Ga2AsTe (R-3m)

Ga2AsTe was derived from Sc2AsTe (R-3m) by replacing Sc by Ga.

Method
Our DFT code relaxed the cell in r2SCAN, with our DFT code's soft PAW datasets, plane waves to 500 eV, Gaussian smearing of 0.1 eV. A copy was also relaxed with PBEsol (our DFT code), the machine-learned potential PET-MAD-S 1.6 and OFR2 (VASP).

Computing times, on virtual CPUs of a shared Intel Xeon server
Method | k-points | One run
r2SCAN (our DFT code) | 11×11×11 | 91 s on 2 CPUs
PBEsol (our DFT code) | 11×11×11 | 99 s on 2 CPUs
OFR2 (VASP) | 11×11×11 | not given
PET-MAD-S 1.6 | n/a | under 1 s on 1 CPU
One run is the wall time to compute the 4-atom cell from scratch, at fixed geometry with those k-points, plus any analysis of its bands, orbitals and charges, which differs between methods.

The Fermi velocity is from interpolated bands, which at times puts it 10 to 20% too low. OFR2 is an orbital-free form of r2SCAN, made for metals, which takes the density's Laplacian in place of the kinetic energy density. The density of states is a broadened average over interpolated bands, and can be 20% or more from the value at the Fermi level itself.

Structure
Trigonal, R-3m (No. 166, hexagonal axes), with a = 3.936 Å, c = 19.456 Å
Ga 6c (0, 0, 0.2607)
As 3a (0, 0, 0)
Te 3b (0, 0, 1/2)

Properties
Formation energy (eV/atom): r2SCAN gives −0.146, PBEsol gives −0.145, PET-MAD-S 1.6 gives −0.151, OFR2 gives −0.151
Volume per atom (Å³): r2SCAN gives 21.75, PBEsol gives 21.28, PET-MAD-S 1.6 gives 21.65, OFR2 gives 21.19
Bulk modulus (GPa): PBEsol gives 70, PET-MAD-S 1.6 gives 65
Density of states at E_F (states/eV per atom): r2SCAN gives 0.26, PBEsol gives 0.33, OFR2 gives 0.30
Shear modulus (GPa): PBEsol gives 36, PET-MAD-S 1.6 gives 35
Debye temperature from elasticity (K): PBEsol gives 280, PET-MAD-S 1.6 gives 275
Highest phonon at Γ (cm⁻¹): r2SCAN gives 179, PBEsol gives 174, PET-MAD-S 1.6 gives 173
Mean Fermi velocity (10⁵ m/s): r2SCAN gives 10.1, PBEsol gives 9.4, OFR2 gives 9.5

It has no band gap in r2SCAN, and the states at the Fermi level are mainly Te p, As p, Ga p and Ga s.

Stability
At 0 K, r2SCAN finds no imaginary vibration at the zone centre.